Relaxed structures: CuScSiO4

In CuScSiO4 at 3 GPa, every Sc atom was replaced by Al or Ga. Each began in the structure of CuScSiO4, and the atoms and the lattice relaxed at 3 GPa within its symmetry.

CuScSiO4 (I212121), at 3 GPa, relaxed in PBEsol (VASP):
{"group": "I2_12_12_1", "cell": {"a": 6.031, "b": 6.714, "c": 7.639}, "sites": [["Cu", "4c", 0, 0.25, 0.6678], ["O", "8d", 0.0203, 0.4701, 0.4954], ["O", "8d", 0.2264, 0.2769, 0.1856], ["Sc", "4a", 0.1019, 0, 0.25], ["Si", "4b", 0.25, 0.4005, 0]]}
